Relaxed structures: Pd3NiCu2

In Pd3NiCu2, every Cu atom was replaced by Zn or Au. Each began in the structure of Pd3NiCu2, and the atoms and the lattice relaxed within its symmetry.

Pd3NiCu2 (P4/mmm), spin-polarized, relaxed in r2SCAN (VASP):
{"group": "P4/mmm", "cell": {"a": 2.955, "c": 9.06}, "sites": [["Cu", "2g", 0, 0, 0.333], ["Ni", "1a", 0, 0, 0], ["Pd", "1d", 0.5, 0.5, 0.5], ["Pd", "2h", 0.5, 0.5, 0.1637]]}

Pd3NiCu2 (P4/mmm), spin-polarized, relaxed in vdW-DF-cx (SIESTA):
{"group": "P4/mmm", "cell": {"a": 2.938, "c": 9.05}, "sites": [["Cu", "2g", 0, 0, 0.3325], ["Ni", "1a", 0, 0, 0], ["Pd", "1d", 0.5, 0.5, 0.5], ["Pd", "2h", 0.5, 0.5, 0.1635]]}

Pd3NiZn2 (P4/mmm), spin-polarized, relaxed in PBEsol (VASP):
{"group": "P4/mmm", "cell": {"a": 3.014, "c": 8.809}, "sites": [["Ni", "1a", 0, 0, 0], ["Pd", "1d", 0.5, 0.5, 0.5], ["Pd", "2h", 0.5, 0.5, 0.1618], ["Zn", "2g", 0, 0, 0.3256]]}

Pd3NiAu2 (P4/mmm), spin-polarized, relaxed in r2SCAN (VASP):
{"group": "P4/mmm", "cell": {"a": 2.844, "c": 11.245}, "sites": [["Au", "2g", 0, 0, 0.3221], ["Ni", "1a", 0, 0, 0], ["Pd", "1d", 0.5, 0.5, 0.5], ["Pd", "2h", 0.5, 0.5, 0.1411]]}

Pd3NiAu2 (P4/mmm), spin-polarized, relaxed in vdW-DF-cx (SIESTA):
{"group": "P4/mmm", "cell": {"a": 2.825, "c": 11.221}, "sites": [["Au", "2g", 0, 0, 0.3219], ["Ni", "1a", 0, 0, 0], ["Pd", "1d", 0.5, 0.5, 0.5], ["Pd", "2h", 0.5, 0.5, 0.1418]]}

Pd3NiAu2 (P4/mmm), held on the lattice of Pd3NiCu2, spin-polarized, relaxed in PBEsol (VASP):
{"group": "P4/mmm", "cell": {"a": 2.926, "c": 9.029}, "sites": [["Au", "2g", 0, 0, 0.3226], ["Ni", "1a", 0, 0, 0], ["Pd", "1d", 0.5, 0.5, 0.5], ["Pd", "2h", 0.5, 0.5, 0.1449]]}

Pd3NiAu2 (P4/mmm), held on the lattice of Pd3NiCu2, spin-polarized, relaxed in r2SCAN (VASP):
{"group": "P4/mmm", "cell": {"a": 2.954, "c": 9.062}, "sites": [["Au", "2g", 0, 0, 0.3229], ["Ni", "1a", 0, 0, 0], ["Pd", "1d", 0.5, 0.5, 0.5], ["Pd", "2h", 0.5, 0.5, 0.1446]]}
